Relaxed structures: Mn2Co3Al

Films of Mn2Co3Al with (010) faces were cut to different thicknesses. Each has the bulk's composition, and bare surfaces. Indices refer to the conventional cell of the ordered crystal (Cmmm). On the cubic axes of the simpler crystal in which Al and Mn aren't told apart, (010) is of the type {110}. The in-plane lattice was held at the bulk's, and all atoms relaxed.

The (010) surface of Mn2Co3Al (Cmmm), 5.9 Å film, spin-polarized, relaxed in PBEsol:
6
Lattice="2.8429 0 0 0 3.9526 0 0 0 17.0367" pbc="T T F"
Mn 0 0 6.565
Co 1.421 1.976 6.59
Co 1.421 0 8.518
Al 0 1.976 8.518
Co 1.421 1.976 10.446
Mn 0 0 10.471

The (010) surface of Mn2Co3Al (Cmmm), 5.9 Å film, spin-polarized, relaxed in r2SCAN (doubtful):
6
Lattice="2.8586 0 0 0 3.9895 0 0 0 17.0367" pbc="T T F"
Co 1.429 1.995 6.457
Mn 0 0 6.558
Co 1.429 0 8.518
Al 0 1.995 8.518
Mn 0 0 10.479
Co 1.429 1.995 10.579

The (010) surface of Mn2Co3Al (Cmmm), 11.9 Å film, spin-polarized, relaxed in PBEsol:
12
Lattice="2.8429 0 0 0 3.9526 0 0 0 22.971" pbc="T T F"
Mn 0 0 6.55
Co 1.421 1.976 6.598
Co 1.421 0 8.513
Al 0 1.976 8.538
Mn 0 0 10.467
Co 1.421 1.976 10.549
Co 1.421 0 12.422
Mn 0 1.976 12.504
Al 0 0 14.433
Co 1.421 1.976 14.458
Co 1.421 0 16.373
Mn 0 1.976 16.421

The (010) surface of Mn2Co3Al (Cmmm), 17.8 Å film, spin-polarized, relaxed in PBEsol:
18
Lattice="2.8429 0 0 0 3.9526 0 0 0 28.9054" pbc="T T F"
Mn 0 0 6.552
Co 1.421 1.976 6.596
Co 1.421 0 8.516
Al 0 1.976 8.538
Mn 0 0 10.47
Co 1.421 1.976 10.542
Co 1.421 0 12.428
Mn 0 1.976 12.499
Al 0 0 14.453
Co 1.421 1.976 14.453
Mn 0 1.976 16.407
Co 1.421 0 16.477
Mn 0 0 18.435
Co 1.421 1.976 18.364
Co 1.421 0 20.389
Al 0 1.976 20.368
Co 1.421 1.976 22.309
Mn 0 0 22.354

The (010) surface of Mn2Co3Al (Cmmm), 17.8 Å film, spin-polarized, relaxed in r2SCAN:
18
Lattice="2.8586 0 0 0 3.9895 0 0 0 28.9054" pbc="T T F"
Co 1.429 1.995 6.382
Mn 0 0 6.515
Co 1.429 0 8.47
Al 0 1.995 8.456
Mn 0 0 10.444
Co 1.429 1.995 10.477
Co 1.429 0 12.428
Mn 0 1.995 12.472
Al 0 0 14.453
Co 1.429 1.995 14.453
Mn 0 1.995 16.433
Co 1.429 0 16.478
Co 1.429 1.995 18.429
Mn 0 0 18.462
Co 1.429 0 20.436
Al 0 1.995 20.449
Mn 0 0 22.39
Co 1.429 1.995 22.523
